Relaxed structures: In4NP2As

In In4NP2As, one In atom in 16 (site 3 of 4) was replaced by Fe, Ru or Pb. All runs used one cell of 32 atoms, in which the atoms and the lattice relaxed.

In4NP2As (P1), relaxed in r2SCAN:
32
Lattice="5.4849 -2.0212 6.8835 6.7313 6.0612 -0.0226 -1.2499 8.0848 6.9083" pbc="T T T"
In 2.883 2.02 1.928
As 5.508 6.06 2.228
In 6.448 4.039 3.525
In 6.448 8.08 3.526
N 1.866 2.021 3.897
N 8.598 4.04 3.874
N 1.865 6.063 3.898
In 2.345 4.041 4.933
In 9.077 6.061 4.91
In 2.344 8.083 4.934
P 4.836 0.003 5.476
P 4.836 4.044 5.476
P 4.835 8.086 5.477
In 5.407 2.023 6.845
In 12.139 4.043 6.821
In 5.406 6.065 6.845
In 5.405 10.107 6.846
P 7.91 2.02 7.282
P 7.909 6.062 7.283
P 1.176 8.084 7.306
P 7.908 10.104 7.283
In 8.367 4.041 8.812
In 1.634 6.063 8.836
In 8.367 8.082 8.812
As 4.261 2.019 9.134
As 4.26 6.061 9.135
As 4.259 10.103 9.135
In 5.2 4.04 10.433
In 5.199 8.082 10.433
N 7.349 8.083 10.782
In 7.828 10.104 11.818
P 10.319 10.107 12.361

In4NP2As (P1), relaxed in PBEsol:
32
Lattice="5.4629 -2.0117 6.8509 6.7058 6.0327 -0.0238 -1.2475 8.0479 6.8779" pbc="T T T"
In 2.866 2.01 1.92
As 5.481 6.031 2.217
In 6.428 4.019 3.508
In 6.427 8.043 3.509
N 1.861 2.012 3.885
N 8.568 4.021 3.86
N 1.86 6.035 3.885
In 2.336 4.023 4.911
In 9.043 6.032 4.886
In 2.335 8.046 4.911
P 4.819 0.003 5.445
P 4.818 4.026 5.446
P 4.816 8.049 5.447
In 5.385 2.014 6.812
In 12.092 4.024 6.787
In 5.384 6.037 6.812
In 5.383 10.06 6.813
P 7.88 2.011 7.246
P 7.878 6.034 7.247
P 7.877 10.057 7.248
P 1.17 8.047 7.272
In 8.327 4.022 8.771
In 1.619 6.035 8.797
In 8.326 8.045 8.772
As 4.237 2.01 9.092
As 4.236 6.033 9.093
As 4.234 10.056 9.094
In 5.183 4.021 10.385
In 5.182 8.044 10.385
N 7.322 8.046 10.737
In 7.797 10.057 11.763
P 10.278 10.061 12.298

In4NP2As (P1), relaxed in r2SCAN+rVV10:
32
Lattice="5.4645 -2.0133 6.8549 6.7083 6.0363 -0.0245 -1.2478 8.0518 6.8812" pbc="T T T"
In 2.873 2.011 1.92
As 5.487 6.034 2.218
In 6.428 4.021 3.511
In 6.427 8.046 3.512
N 1.862 2.012 3.885
N 8.571 4.023 3.86
N 1.861 6.037 3.885
In 2.334 4.024 4.911
In 9.044 6.035 4.886
In 2.333 8.05 4.911
P 4.816 0.004 5.45
P 4.815 4.029 5.45
P 4.814 8.055 5.451
In 5.385 2.017 6.816
In 12.094 4.028 6.792
In 5.384 6.042 6.817
In 5.383 10.067 6.817
P 7.883 2.011 7.249
P 7.882 6.037 7.249
P 7.881 10.062 7.25
P 1.171 8.051 7.275
In 8.336 4.024 8.776
In 1.626 6.038 8.801
In 8.335 8.049 8.776
As 4.242 2.009 9.098
As 4.241 6.035 9.098
As 4.24 10.06 9.099
In 5.183 4.022 10.391
In 5.182 8.047 10.392
N 7.324 8.049 10.741
In 7.797 10.062 11.767
P 10.278 10.067 12.306

Fe substituting for In (site 3 of 4) in In4NP2As (P1), 1 in 16, spin-polarized, relaxed in r2SCAN:
32
Lattice="5.4477 -2.0124 6.8128 6.7027 6.0352 -0.0361 -1.2564 8.0476 6.8487" pbc="T T T"
In 2.894 1.979 1.952
As 5.455 6.038 2.178
In 6.454 4.08 3.508
In 6.448 8 3.509
N 1.855 6.024 3.846
N 1.893 1.859 3.937
N 8.599 4.184 3.895
Fe 8.97 6.038 4.76
In 2.333 3.998 4.899
In 2.327 8.039 4.881
P 4.572 -0.003 5.352
P 4.813 4.026 5.43
P 4.808 8.05 5.43
In 5.324 1.958 6.739
In 12.036 4.071 6.7
In 5.447 6.041 6.771
In 5.386 10.064 6.788
P 7.972 6.037 7.06
P 7.825 1.973 7.208
P 1.136 8.067 7.22
P 7.88 10.075 7.237
In 8.287 4.037 8.671
In 8.309 8.009 8.708
In 1.626 6.09 8.787
As 4.255 6.044 9.039
As 4.236 1.97 9.056
As 4.259 10.086 9.082
In 5.159 4.008 10.318
In 5.135 8.05 10.383
N 7.29 8.048 10.681
In 7.77 10.085 11.715
P 10.252 10.062 12.229

Fe substituting for In (site 3 of 4) in In4NP2As (P1), 1 in 16, spin-polarized, relaxed in PBEsol:
32
Lattice="5.4392 -1.9958 6.7744 6.6862 5.9827 -0.0317 -1.2493 7.978 6.8052" pbc="T T T"
In 2.886 1.963 1.951
As 5.431 5.987 2.161
In 6.458 4.053 3.506
In 6.453 7.926 3.503
N 1.857 5.973 3.822
N 1.9 1.842 3.928
N 8.591 4.15 3.892
Fe 8.934 5.987 4.72
In 2.331 3.958 4.863
In 2.329 7.966 4.852
P 4.498 -0.003 5.301
P 4.805 3.995 5.4
P 4.803 7.978 5.4
In 5.319 1.925 6.691
In 12.016 4.053 6.656
In 5.467 5.991 6.747
In 5.385 9.978 6.76
P 7.99 5.985 6.974
P 7.81 1.952 7.163
P 1.137 8 7.173
P 7.871 9.986 7.196
In 8.258 4.014 8.611
In 1.619 6.038 8.74
In 8.276 7.923 8.654
As 4.216 1.94 8.997
As 4.241 5.999 8.99
As 4.248 9.999 9.044
In 5.162 3.968 10.256
In 5.133 7.978 10.363
N 7.283 7.974 10.627
In 7.761 10.002 11.642
P 10.238 9.974 12.155

Fe substituting for In (site 3 of 4) in In4NP2As (P1), 1 in 16, spin-polarized, relaxed in r2SCAN+rVV10:
32
Lattice="5.4282 -2.0043 6.7815 6.6818 6.0104 -0.0384 -1.2553 8.015 6.82" pbc="T T T"
In 2.886 1.973 1.944
As 5.434 6.011 2.166
In 6.437 4.064 3.494
In 6.43 7.967 3.493
N 1.851 5.998 3.831
N 1.888 1.856 3.923
N 8.575 4.162 3.88
Fe 8.936 6.014 4.736
In 2.321 3.979 4.873
In 2.317 8.005 4.858
P 4.549 -0.003 5.322
P 4.793 4.011 5.402
P 4.79 8.017 5.403
In 5.302 1.949 6.707
In 11.995 4.056 6.667
In 5.428 6.017 6.741
In 5.366 10.024 6.758
P 7.949 6.013 7.022
P 7.798 1.964 7.17
P 1.131 8.035 7.188
P 7.855 10.034 7.201
In 8.256 4.02 8.63
In 1.618 6.064 8.75
In 8.278 7.976 8.669
As 4.217 1.961 9.016
As 4.238 6.021 9
As 4.241 10.047 9.045
In 5.142 3.991 10.273
In 5.118 8.017 10.343
N 7.267 8.016 10.637
In 7.74 10.047 11.658
P 10.213 10.021 12.169

Ru substituting for In (site 3 of 4) in In4NP2As (P1), 1 in 16, relaxed in r2SCAN:
32
Lattice="5.4183 -2.1042 6.838 6.6522 6.1653 -0.0687 -1.2493 8.187 6.8047" pbc="T T T"
In 2.907 2.023 1.983
As 5.384 6.151 2.204
In 6.349 8.165 3.503
In 6.383 4.198 3.565
N 8.488 4.797 3.766
N 1.812 6.122 3.754
N 1.864 1.92 3.967
Ru 8.907 6.296 4.743
In 2.271 8.064 4.791
In 2.279 4.142 4.86
P 4.468 -0.041 5.417
P 4.74 8.217 5.444
P 4.76 4.077 5.48
In 11.897 4.143 6.741
In 5.409 6.166 6.717
In 5.251 1.964 6.754
In 5.385 10.254 6.769
P 7.958 6.128 6.899
P 1.116 8.255 7.147
P 7.753 1.917 7.254
P 7.86 10.274 7.251
In 8.229 4.106 8.594
In 8.243 8.096 8.631
In 1.642 6.282 8.715
As 4.252 6.102 9.017
As 4.204 1.931 9.093
As 4.294 10.277 9.092
In 5.077 4.018 10.302
In 5.025 8.142 10.364
N 7.201 7.935 10.609
In 7.773 9.622 11.863
P 10.191 10.204 12.246

Ru substituting for In (site 3 of 4) in In4NP2As (P1), 1 in 16, relaxed in PBEsol:
32
Lattice="5.3887 -2.0843 6.7965 6.6288 6.1396 -0.0685 -1.2398 8.1472 6.773" pbc="T T T"
In 2.894 2.023 1.968
As 5.364 6.099 2.208
In 6.332 8.115 3.488
In 6.385 4.153 3.567
N 1.81 6.104 3.736
N 8.47 4.768 3.759
N 1.865 1.888 3.96
Ru 8.879 6.278 4.719
In 2.266 4.133 4.824
In 2.265 8.041 4.766
P 4.439 -0.033 5.387
P 4.736 4.062 5.448
P 4.722 8.186 5.415
In 5.225 1.964 6.722
In 11.852 4.141 6.712
In 5.394 6.143 6.678
In 5.36 10.218 6.726
P 7.94 6.109 6.841
P 1.122 8.221 7.114
P 7.717 1.928 7.206
P 7.834 10.232 7.203
In 8.187 4.105 8.542
In 8.194 8.063 8.579
In 1.629 6.247 8.671
As 4.172 1.922 9.05
As 4.232 6.072 8.966
As 4.275 10.228 9.045
In 5.053 4.002 10.252
In 5.002 8.103 10.314
N 7.168 7.917 10.55
In 7.721 9.641 11.765
P 10.141 10.183 12.177

Ru substituting for In (site 3 of 4) in In4NP2As (P1), 1 in 16, relaxed in r2SCAN+rVV10:
32
Lattice="5.392 -2.0801 6.8012 6.6364 6.1388 -0.0679 -1.2377 8.1432 6.7791" pbc="T T T"
In 2.896 2.024 1.965
As 5.376 6.102 2.21
In 6.338 8.118 3.489
In 6.388 4.154 3.567
N 1.816 6.09 3.746
N 8.483 4.746 3.762
N 1.862 1.916 3.95
Ru 8.888 6.269 4.723
In 2.274 4.118 4.832
In 2.27 8.037 4.772
P 4.454 -0.029 5.396
P 4.728 8.183 5.419
P 4.742 4.062 5.453
In 5.231 1.967 6.734
In 11.858 4.137 6.717
In 5.396 6.141 6.686
In 5.359 10.218 6.734
P 7.939 6.105 6.867
P 1.124 8.213 7.122
P 7.728 1.934 7.205
P 7.836 10.231 7.207
In 8.203 4.096 8.558
In 8.211 8.066 8.588
In 1.643 6.24 8.681
As 4.243 6.074 8.975
As 4.177 1.93 9.057
As 4.279 10.227 9.052
In 5.061 4.005 10.264
In 5.01 8.105 10.321
N 7.178 7.919 10.555
In 7.717 9.674 11.747
P 10.143 10.182 12.183

Pb substituting for In (site 3 of 4) in In4NP2As (P1), 1 in 16, spin-polarized, relaxed in r2SCAN:
32
Lattice="5.4958 -2.0466 6.9121 6.7264 6.1389 -0.0079 -1.2321 8.1865 6.9209" pbc="T T T"
In 2.857 2.103 1.884
As 5.558 6.135 2.302
In 6.439 4.017 3.53
In 6.435 8.255 3.535
N 1.845 2.317 3.817
N 1.875 6.186 3.924
In 2.361 4.183 4.922
Pb 9.028 6.14 4.858
In 2.352 8.186 4.962
P 4.855 4.115 5.512
P 4.853 8.183 5.519
P 4.902 0.003 5.58
In 5.432 2.09 6.886
In 12.152 4.061 6.89
In 5.444 6.144 6.883
In 5.423 10.225 6.877
P 7.945 2.092 7.298
P 7.927 10.201 7.283
P 7.93 6.137 7.422
P 1.203 8.174 7.358
In 1.648 6.067 8.815
In 8.423 4.092 8.886
In 8.369 8.2 8.865
As 4.259 2.094 9.17
As 4.27 6.136 9.177
As 4.242 10.188 9.162
In 5.222 4.113 10.48
In 5.203 8.169 10.48
N 7.341 12.001 10.727
N 7.356 8.141 10.834
In 7.85 10.14 11.837
P 10.339 10.22 12.438

Pb substituting for In (site 3 of 4) in In4NP2As (P1), 1 in 16, spin-polarized, relaxed in PBEsol:
32
Lattice="5.4904 -2.0389 6.8786 6.7139 6.1067 -0.0057 -1.2196 8.1347 6.8721" pbc="T T T"
In 2.834 2.105 1.871
As 5.546 6.099 2.305
In 6.45 3.976 3.518
In 6.447 8.229 3.521
N 1.851 2.343 3.793
N 1.882 6.166 3.906
Pb 8.978 6.107 4.779
In 2.368 4.174 4.879
In 2.356 8.137 4.939
P 4.856 4.095 5.478
P 4.855 8.13 5.484
P 4.864 -0.001 5.551
In 5.437 2.072 6.845
In 5.435 10.164 6.84
In 12.142 4.048 6.864
In 5.473 6.107 6.853
P 7.929 10.13 7.228
P 7.941 2.084 7.252
P 1.213 8.119 7.319
P 7.95 6.097 7.367
In 8.411 4.074 8.837
In 1.64 6.01 8.76
In 8.342 8.141 8.815
As 4.24 2.086 9.116
As 4.257 6.097 9.12
As 4.226 10.111 9.105
In 5.236 4.091 10.431
In 5.209 8.112 10.447
N 7.345 11.886 10.661
N 7.353 8.07 10.783
In 7.85 10.061 11.758
P 10.333 10.154 12.369

Pb substituting for In (site 3 of 4) in In4NP2As (P1), 1 in 16, spin-polarized, relaxed in r2SCAN+rVV10:
32
Lattice="5.4752 -2.0389 6.8827 6.7024 6.1148 -0.009 -1.2285 8.154 6.8918" pbc="T T T"
In 2.844 2.094 1.874
As 5.537 6.111 2.295
In 6.42 4.001 3.516
In 6.415 8.222 3.522
N 1.842 2.306 3.805
N 1.872 6.164 3.909
Pb 8.99 6.116 4.826
In 2.353 4.169 4.9
In 2.342 8.154 4.938
P 4.837 4.1 5.488
P 4.833 8.15 5.495
P 4.875 0.002 5.554
In 5.402 10.184 6.85
In 5.408 2.081 6.857
In 12.103 4.045 6.86
In 5.426 6.121 6.856
P 7.9 10.16 7.248
P 7.915 2.084 7.264
P 1.198 8.142 7.323
P 7.907 6.112 7.383
In 8.392 4.074 8.846
In 1.641 6.045 8.777
In 8.337 8.167 8.826
As 4.24 2.086 9.134
As 4.252 6.112 9.139
As 4.222 10.147 9.126
In 5.206 4.096 10.437
In 5.184 8.136 10.439
N 7.319 11.955 10.685
N 7.33 8.107 10.79
In 7.82 10.097 11.785
P 10.3 10.178 12.383
